Magnetic moments of Y2FeSi2 (C2/m)

The starting structure is Materials Project mp-1205522.

Method
VASP relaxed the atoms and the lattice in PBE, with PBE PAW potentials (Si, Fe_pv, Y_sv), a 520 eV cutoff, Gaussian smearing of 0.1 eV and 7×7×3 k-points along the computed cell's own vectors. The spins are collinear and spin–orbit coupling is left out, so no moment has an orbital part. An atom's moment is the part within a sphere round it, so the atoms' moments needn't add up to the cell's. In a test, a search of spin orders like the one below ended with antiparallel spins for three in four known antiferromagnets, and with parallel ones for seven in eight ferromagnets.

Computing times, on virtual CPUs of a shared Intel Xeon server
Method | k-points | Work | Runs | Total CPU time
PBE (VASP) | 7×7×3 | 1 cell of 10 atoms, relaxed | 5 | 5.7 h
A total includes any relaxation, mostly from another method's geometry, and further runs for band edges, spin states, other properties or references, whose cells and meshes can differ.

The PBE formation energy is against the pure elements, each relaxed by the same method, and has no fitted corrections. In a test on known compounds, such values lay typically 0.05 eV per atom from measured enthalpies, and over 0.18 in one case of ten. It doesn't show whether the crystal is stable against other compounds.

Structure
The crystal is monoclinic, C2/m (No. 12), with a = 10.528 Å, b = 4.135 Å, c = 9.979 Å, β = 119.4°. These and the sites are of the conventional cell, and the computed one has 10 atoms.

Element | Site | Position | Spin moment in PBE (μB)
Si | 4i | 0.3430, 0, 0.4351 | 0.00
Si | 4i | 0.5007, 0, 0.1273 | 0.00
Fe | 4i | 0.2722, 0, 0.6235 | 0.00
Y | 4i | 0.0012, 0, 0.6720 | 0.00
Y | 4i | 0.1880, 0, 0.1076 | 0.00

Results
Property | Method and value
Net spin moment of the 10-atom cell | PBE gives 0.00 μB
Formation energy | PBE gives −0.721 eV/atom
Volume | PBE gives 18.93 Å³ per atom

In PBE the state given has no atom with a moment of 0.1 μB or more, and no gap or one of under 0.1 eV. Its spins started with sizes of 3 μB on Fe. The crystal was first relaxed from a start with parallel spins, and two other patterns of signs were then tried at that geometry. The first state is the one given. The nearest other had antiparallel spins that cancel, and lay within 1 meV per atom of Fe of it, above or below. So small a difference leaves the true order open. The relaxation kept the symmetry of the atoms and their starting spins. Any distortions of under 0.02 Å were then averaged out.